Crystal record: WPI (P-6m2)

WPI was modelled from WAsCl (P-6m2; itself made from WSe2 by substitution) by replacing Cl by I, then replacing As by P.

How was it computed?
Quantum ESPRESSO relaxed the cell in rev-vdW-DF2, with GBRV 1.5 ultrasoft PBE pseudopotentials, cutoffs of 50 Ry for the orbitals and 400 Ry for the density, and Gaussian smearing of 0.1 eV.

Computing times, on virtual CPUs of a shared server
Method | k-points | One run
rev-vdW-DF2 (Quantum ESPRESSO) | 14×14×3 | 2 min on 8 CPUs
r2SCAN (VASP) | 14×14×3 | not given
One run is the wall time to compute the 6-atom cell from scratch, at fixed geometry with those k-points, plus any analysis of its bands, orbitals and charges, which differs between methods.

A machine-learned potential finds that this structure, once disturbed, distorts and gains at least 142 meV per atom. The density of states is a broadened average over interpolated bands, and can be 20% or more from the value at the Fermi level itself. The formation energy's elemental references include the I2 molecule and orthorhombic P.

Where are the atoms?
Hexagonal, P-6m2 (No. 187), with a = 3.378 Å, c = 12.395 Å
I 2i (2/3, 1/3, 0.3363)
P 2g (0, 0, 0.1193)
W 1b (0, 0, 1/2), 1e (2/3, 1/3, 0)

What does the calculation predict?
Formation energy (eV/atom): rev-vdW-DF2 gives 0.240
Volume per atom (Å³): rev-vdW-DF2 gives 20.41
Density of states at E_F (states/eV per atom): rev-vdW-DF2 gives 0.57

It has no band gap in rev-vdW-DF2, and the states at the Fermi level are mainly W d.

What is known of its stability?
In rev-vdW-DF2 it is unstable against its elements.